Relaxed structures: CdZn2S3

Films of CdZn2S3 with (100) faces were cut to different thicknesses. Each has the bulk's composition, and bare surfaces. Indices refer to the conventional cell of the ordered crystal (Imm2). The in-plane lattice was held at the bulk's, and all atoms relaxed.

CdZn2S3 (Imm2), relaxed in HSE06:
{"group": "Imm2", "cell": {"a": 3.925, "b": 11.825, "c": 5.597}, "sites": [["Cd", "2a", 0, 0, 0.9971], ["S", "2b", 0, 0.5, 0.7812], ["S", "4d", 0, 0.1758, 0.7359], ["Zn", "4d", 0, 0.3306, 0]]}

CdZn2S3 (Imm2), relaxed in r2SCAN+D4:
{"group": "Imm2", "cell": {"a": 3.884, "b": 11.725, "c": 5.556}, "sites": [["Cd", "2a", 0, 0, 0.0042], ["S", "2b", 0, 0.5, 0.216], ["S", "4d", 0, 0.1768, 0.2651], ["Zn", "4d", 0, 0.3304, 0.9998]]}

The (100) surface of CdZn2S3 (Imm2), 3.9 Å film, relaxed in HSE06:
12
Lattice="11.8254 0 0 0 5.5966 0 0 0 14.9369" pbc="T T F"
S 3.812 4.068 6.342
S 8.014 4.068 6.342
S 0 3.83 6.383
Cd 5.913 3.023 7.111
Zn 1.977 2.999 7.153
Zn 9.848 2.999 7.153
Cd 0 0.225 7.826
Zn 3.935 0.201 7.784
Zn 7.89 0.201 7.784
S 5.913 1.032 8.554
S 2.101 1.269 8.595
S 9.724 1.269 8.595

The (100) surface of CdZn2S3 (Imm2), 3.9 Å film, relaxed in PBEsol:
12
Lattice="11.6829 0 0 0 5.5345 0 0 0 14.9369" pbc="T T F"
S 3.762 4.025 6.336
S 7.921 4.025 6.336
S 0 3.781 6.363
Cd 5.841 2.99 7.138
Zn 1.951 2.967 7.166
Zn 9.732 2.967 7.166
Cd 0 0.223 7.799
Zn 3.891 0.2 7.771
Zn 7.792 0.2 7.771
S 5.841 1.014 8.574
S 2.079 1.257 8.601
S 9.604 1.257 8.601

The (100) surface of CdZn2S3 (Imm2), 3.9 Å film, relaxed in r2SCAN:
12
Lattice="11.7685 0 0 0 5.5764 0 0 0 14.9369" pbc="T T F"
S 3.785 4.057 6.343
S 7.984 4.057 6.343
S 0 3.798 6.375
Cd 5.884 3.017 7.136
Zn 1.967 2.991 7.161
Zn 9.801 2.991 7.161
Cd 0 0.229 7.801
Zn 3.917 0.203 7.776
Zn 7.852 0.203 7.776
S 5.884 1.01 8.562
S 2.099 1.269 8.594
S 9.669 1.269 8.594

The (100) surface of CdZn2S3 (Imm2), 3.9 Å film, relaxed in r2SCAN+D4:
12
Lattice="11.7248 0 0 0 5.5565 0 0 0 14.9369" pbc="T T F"
S 3.772 4.047 6.335
S 7.952 4.047 6.335
S 0 3.784 6.361
Cd 5.862 3.003 7.139
Zn 1.961 2.978 7.158
Zn 9.764 2.978 7.158
Cd 0 0.224 7.798
Zn 3.902 0.2 7.779
Zn 7.823 0.2 7.779
S 5.862 1.006 8.576
S 2.09 1.269 8.602
S 9.635 1.269 8.602

The (100) surface of CdZn2S3 (Imm2), 5.8 Å film, relaxed in HSE06:
18
Lattice="11.8254 0 0 0 5.5966 0 0 0 16.8739" pbc="T T F"
S 0 4.011 6.299
S 3.813 4.223 6.403
S 8.013 4.223 6.403
Cd 5.913 2.989 6.757
Zn 1.951 3.014 6.853
Zn 9.874 3.014 6.853
S 5.913 1.101 8.437
S 2.062 1.329 8.437
S 9.764 1.329 8.437
Cd 0 5.427 8.437
Zn 3.916 5.414 8.437
Zn 7.91 5.414 8.437
Zn 1.951 3.014 10.021
Zn 9.874 3.014 10.021
Cd 5.913 2.989 10.116
S 3.813 4.223 10.47
S 8.013 4.223 10.47
S 0 4.011 10.575

The (100) surface of CdZn2S3 (Imm2), 5.8 Å film, relaxed in PBEsol:
18
Lattice="11.6829 0 0 0 5.5345 0 0 0 16.8739" pbc="T T F"
S 0 3.967 6.296
S 3.757 4.19 6.409
S 7.925 4.19 6.409
Cd 5.841 2.971 6.813
Zn 1.923 2.99 6.902
Zn 9.759 2.99 6.902
S 5.841 1.063 8.437
S 2.04 1.298 8.437
S 9.643 1.298 8.437
Cd 0 5.339 8.437
Zn 3.866 5.334 8.437
Zn 7.817 5.334 8.437
Zn 1.923 2.99 9.972
Zn 9.759 2.99 9.972
Cd 5.841 2.971 10.061
S 3.757 4.19 10.465
S 7.925 4.19 10.465
S 0 3.967 10.578

The (100) surface of CdZn2S3 (Imm2), 5.8 Å film, relaxed in r2SCAN:
18
Lattice="11.7685 0 0 0 5.5764 0 0 0 16.8739" pbc="T T F"
S 0 3.984 6.295
S 3.783 4.216 6.409
S 7.986 4.216 6.409
Cd 5.884 2.984 6.782
Zn 1.939 3.011 6.88
Zn 9.83 3.011 6.88
S 5.884 1.073 8.437
S 2.059 1.324 8.437
S 9.71 1.324 8.437
Cd 0 5.397 8.437
Zn 3.893 5.386 8.437
Zn 7.875 5.386 8.437
Zn 1.939 3.011 9.994
Zn 9.83 3.011 9.994
Cd 5.884 2.984 10.091
S 3.783 4.216 10.465
S 7.986 4.216 10.465
S 0 3.984 10.578

The (100) surface of CdZn2S3 (Imm2), 5.8 Å film, relaxed in r2SCAN+D4:
18
Lattice="11.7248 0 0 0 5.5565 0 0 0 16.8739" pbc="T T F"
S 0 3.975 6.291
S 3.769 4.207 6.406
S 7.956 4.207 6.406
Cd 5.862 2.969 6.782
Zn 1.932 2.998 6.879
Zn 9.793 2.998 6.879
S 5.862 1.068 8.437
S 2.052 1.319 8.437
S 9.673 1.319 8.437
Cd 0 5.372 8.437
Zn 3.878 5.363 8.437
Zn 7.846 5.363 8.437
Zn 1.932 2.998 9.995
Zn 9.793 2.998 9.995
Cd 5.862 2.969 10.092
S 3.769 4.207 10.468
S 7.956 4.207 10.468
S 0 3.975 10.583

The (100) surface of CdZn2S3 (Imm2), 7.7 Å film, relaxed in HSE06:
24
Lattice="11.8254 0 0 0 5.5966 0 0 0 18.8108" pbc="T T F"
S 0 3.964 6.26
S 3.796 4.234 6.36
S 8.029 4.234 6.36
Cd 5.913 3.069 6.836
Zn 1.957 3.043 6.945
Zn 9.868 3.043 6.945
Cd 0 5.491 8.252
Zn 3.917 5.503 8.294
Zn 7.909 5.503 8.294
S 5.913 1.156 8.435
S 2.063 1.367 8.505
S 9.763 1.367 8.505
S 3.85 4.165 10.306
S 7.975 4.165 10.306
S 0 3.954 10.376
Zn 1.996 2.705 10.517
Zn 9.83 2.705 10.517
Cd 5.913 2.693 10.559
Zn 3.956 0.245 11.866
Zn 7.87 0.245 11.866
Cd 0 0.271 11.975
S 2.117 1.436 12.451
S 9.709 1.436 12.451
S 5.913 1.166 12.551

The (100) surface of CdZn2S3 (Imm2), 7.7 Å film, relaxed in PBEsol:
24
Lattice="11.6829 0 0 0 5.5345 0 0 0 18.8108" pbc="T T F"
S 0 3.918 6.27
S 3.741 4.199 6.377
S 7.942 4.199 6.377
Cd 5.841 3.058 6.91
Zn 1.93 3.022 7.002
Zn 9.753 3.022 7.002
Cd 0 5.414 8.265
Zn 3.866 5.43 8.308
Zn 7.817 5.43 8.308
S 5.841 1.125 8.451
S 2.041 1.345 8.523
S 9.642 1.345 8.523
S 3.8 4.113 10.288
S 7.883 4.113 10.288
S 0 3.892 10.359
Cd 5.841 2.647 10.546
Zn 1.975 2.663 10.503
Zn 9.708 2.663 10.503
Zn 3.911 0.255 11.809
Zn 7.771 0.255 11.809
Cd 0 0.291 11.901
S 2.1 1.432 12.434
S 9.583 1.432 12.434
S 5.841 1.151 12.541

The (100) surface of CdZn2S3 (Imm2), 7.7 Å film, relaxed in r2SCAN:
24
Lattice="11.7685 0 0 0 5.5764 0 0 0 18.8108" pbc="T T F"
S 0 3.93 6.258
S 3.765 4.229 6.373
S 8.003 4.229 6.373
Cd 5.884 3.073 6.876
Zn 1.945 3.04 6.974
Zn 9.823 3.04 6.974
Cd 0 5.463 8.247
Zn 3.895 5.479 8.303
Zn 7.873 5.479 8.303
S 5.884 1.134 8.444
S 2.06 1.363 8.512
S 9.709 1.363 8.512
S 3.825 4.151 10.299
S 7.944 4.151 10.299
S 0 3.923 10.366
Zn 1.989 2.691 10.508
Zn 9.779 2.691 10.508
Cd 5.884 2.675 10.563
Zn 3.939 0.252 11.837
Zn 7.83 0.252 11.837
Cd 0 0.285 11.934
S 2.119 1.44 12.438
S 9.65 1.44 12.438
S 5.884 1.142 12.553

The (100) surface of CdZn2S3 (Imm2), 7.7 Å film, relaxed in r2SCAN+D4:
24
Lattice="11.7248 0 0 0 5.5565 0 0 0 18.8108" pbc="T T F"
S 0 3.916 6.253
S 3.752 4.219 6.372
S 7.972 4.219 6.372
Cd 5.862 3.06 6.885
Zn 1.939 3.028 6.977
Zn 9.785 3.028 6.977
Cd 0 5.442 8.243
Zn 3.881 5.457 8.305
Zn 7.844 5.457 8.305
S 5.862 1.131 8.454
S 2.052 1.358 8.515
S 9.673 1.358 8.515
S 3.81 4.136 10.295
S 7.915 4.136 10.295
S 0 3.909 10.357
Zn 1.982 2.679 10.506
Zn 9.743 2.679 10.506
Cd 5.862 2.664 10.567
Zn 3.923 0.25 11.834
Zn 7.802 0.25 11.834
Cd 0 0.282 11.926
S 2.11 1.441 12.439
S 9.615 1.441 12.439
S 5.862 1.138 12.558

The (100) surface of CdZn2S3 (Imm2), 9.7 Å film, relaxed in HSE06:
30
Lattice="11.8254 0 0 0 5.5966 0 0 0 20.7477" pbc="T T F"
S 0 4.008 6.243
S 3.797 4.27 6.379
S 8.028 4.27 6.379
Cd 5.913 3.086 6.779
Zn 1.951 3.068 6.898
Zn 9.874 3.068 6.898
Cd 0 5.506 8.278
S 5.913 1.148 8.359
S 2.066 1.381 8.447
S 9.76 1.381 8.447
Zn 3.911 5.496 8.358
Zn 7.914 5.496 8.358
Zn 1.983 2.737 10.374
Cd 5.913 2.695 10.374
Zn 9.842 2.737 10.374
S 0 4.004 10.374
S 3.844 4.205 10.374
S 7.981 4.205 10.374
S 2.066 1.381 12.301
S 9.76 1.381 12.301
S 5.913 1.148 12.389
Zn 3.911 5.496 12.39
Zn 7.914 5.496 12.39
Cd 0 5.506 12.47
Zn 1.951 3.068 13.85
Zn 9.874 3.068 13.85
Cd 5.913 3.086 13.968
S 3.797 4.27 14.368
S 8.028 4.27 14.368
S 0 4.008 14.505

The (100) surface of CdZn2S3 (Imm2), 9.7 Å film, relaxed in PBEsol:
30
Lattice="11.6829 0 0 0 5.5345 0 0 0 20.7477" pbc="T T F"
S 0 3.963 6.264
S 3.743 4.237 6.411
S 7.94 4.237 6.411
Cd 5.841 3.074 6.87
Zn 1.924 3.049 6.969
Zn 9.759 3.049 6.969
Cd 0 5.432 8.296
S 5.841 1.116 8.386
Zn 3.86 5.424 8.384
Zn 7.823 5.424 8.384
S 2.044 1.359 8.474
S 9.639 1.359 8.474
Zn 1.958 2.7 10.374
Cd 5.841 2.662 10.374
Zn 9.725 2.7 10.374
S 0 3.949 10.374
S 3.791 4.156 10.374
S 7.892 4.156 10.374
S 2.044 1.359 12.273
S 9.639 1.359 12.273
S 5.841 1.116 12.361
Zn 3.86 5.424 12.363
Zn 7.823 5.424 12.363
Cd 0 5.432 12.451
Zn 1.924 3.049 13.779
Zn 9.759 3.049 13.779
Cd 5.841 3.074 13.878
S 3.743 4.237 14.336
S 7.94 4.237 14.336
S 0 3.963 14.484

The (100) surface of CdZn2S3 (Imm2), 9.7 Å film, relaxed in r2SCAN:
30
Lattice="11.7685 0 0 0 5.5764 0 0 0 20.7477" pbc="T T F"
S 0 3.978 6.249
S 3.766 4.264 6.398
S 8.003 4.264 6.398
Cd 5.884 3.089 6.822
Zn 1.939 3.066 6.935
Zn 9.829 3.066 6.935
Cd 0 5.482 8.281
S 5.884 1.124 8.368
Zn 3.888 5.471 8.371
Zn 7.88 5.471 8.371
S 2.063 1.378 8.461
S 9.705 1.378 8.461
Zn 1.974 2.725 10.374
Cd 5.884 2.681 10.374
Zn 9.795 2.725 10.374
S 0 3.977 10.374
S 3.817 4.192 10.374
S 7.952 4.192 10.374
S 2.063 1.378 12.287
S 9.705 1.378 12.287
S 5.884 1.124 12.38
Zn 3.888 5.471 12.377
Zn 7.88 5.471 12.377
Cd 0 5.482 12.466
Zn 1.939 3.066 13.813
Zn 9.829 3.066 13.813
Cd 5.884 3.089 13.926
S 3.766 4.264 14.349
S 8.003 4.264 14.349
S 0 3.978 14.498

The (100) surface of CdZn2S3 (Imm2), 9.7 Å film, relaxed in r2SCAN+D4:
30
Lattice="11.7248 0 0 0 5.5565 0 0 0 20.7477" pbc="T T F"
S 0 3.967 6.251
S 3.752 4.255 6.402
S 7.972 4.255 6.402
Cd 5.862 3.075 6.831
Zn 1.933 3.053 6.941
Zn 9.792 3.053 6.941
Cd 0 5.46 8.285
S 5.862 1.119 8.376
Zn 3.873 5.449 8.378
Zn 7.851 5.449 8.378
S 2.056 1.373 8.467
S 9.669 1.373 8.467
Zn 1.965 2.715 10.374
Cd 5.862 2.673 10.374
Zn 9.759 2.715 10.374
S 0 3.965 10.374
S 3.802 4.177 10.374
S 7.923 4.177 10.374
S 2.056 1.373 12.281
S 9.669 1.373 12.281
S 5.862 1.119 12.371
Zn 3.873 5.449 12.37
Zn 7.851 5.449 12.37
Cd 0 5.46 12.462
Zn 1.933 3.053 13.807
Zn 9.792 3.053 13.807
Cd 5.862 3.075 13.917
S 3.752 4.255 14.346
S 7.972 4.255 14.346
S 0 3.967 14.497
